Relaxed structures: In3GaAs4

In In3GaAs4, every As atom was replaced by N, P or Sb. Each began in the structure of In3GaAs4, and the atoms and the lattice relaxed within its symmetry.

In3GaN4 (Cm), relaxed in PBEsol:
{"group": "Cm", "cell": {"a": 11.412, "b": 3.43, "c": 5.971, "beta": 99.89}, "sites": [["Ga", "2a", 0.3127, 0.5, 0.9393], ["In", "2a", 0.0592, 0.5, 0.1799], ["In", "2a", 0.0663, 0, 0.6958], ["In", "2a", 0.3128, 0, 0.4379], ["N", "2a", 0.0033, 0.5, 0.5012], ["N", "2a", 0.2514, 0.5, 0.2284], ["N", "2a", 0.259, 0, 0.7736], ["N", "2a", 0.4854, 0.5, 0.994]]}

In3GaSb4 (Cm), relaxed in PBEsol:
{"group": "Cm", "cell": {"a": 15.049, "b": 4.537, "c": 7.865, "beta": 100.0}, "sites": [["Ga", "2a", 0.312, 0.5, 0.9374], ["In", "2a", 0.0611, 0.5, 0.1825], ["In", "2a", 0.0649, 0, 0.6932], ["In", "2a", 0.3123, 0, 0.438], ["Sb", "2a", 0.0023, 0.5, 0.5007], ["Sb", "2a", 0.2512, 0.5, 0.2368], ["Sb", "2a", 0.2552, 0, 0.7645], ["Sb", "2a", 0.491, 0.5, 0.9968]]}

In3GaP4 (Cm), held on the lattice of In3GaAs4, relaxed in PBEsol:
{"group": "Cm", "cell": {"a": 14.023, "b": 4.227, "c": 7.333, "beta": 99.97}, "sites": [["Ga", "2a", 0.3128, 0.5, 0.9395], ["In", "2a", 0.0599, 0.5, 0.182], ["In", "2a", 0.0647, 0, 0.6929], ["In", "2a", 0.313, 0, 0.4369], ["P", "2a", 0.0026, 0.5, 0.501], ["P", "2a", 0.251, 0.5, 0.2351], ["P", "2a", 0.2558, 0, 0.7663], ["P", "2a", 0.4901, 0.5, 0.9962]]}
